Relaxed structures: GaAlP2

In GaAlP2, one Ga atom in 8 was replaced by Mg or Hg. All runs used one cell of 32 atoms, in which the atoms and the lattice relaxed.

Mg substituting for Ga in GaAlP2 (P-4m2), 1 in 8, relaxed in PBEsol (VASP):
{"group": "I-42m", "cell": {"a": 10.953, "c": 10.94}, "sites": [["Al", "16j", 0.0016, 0.2511, 0.749], ["Ga", "2b", 0, 0, 0.5], ["Ga", "4c", 0, 0.5, 0], ["Ga", "8i", 0.2486, 0.2486, 0.4986], ["Mg", "2a", 0, 0, 0], ["P", "8i", 0.1236, 0.1236, 0.3746], ["P", "8i", 0.1312, 0.1312, 0.8695], ["P", "16j", 0.1239, 0.3746, 0.1235]]}
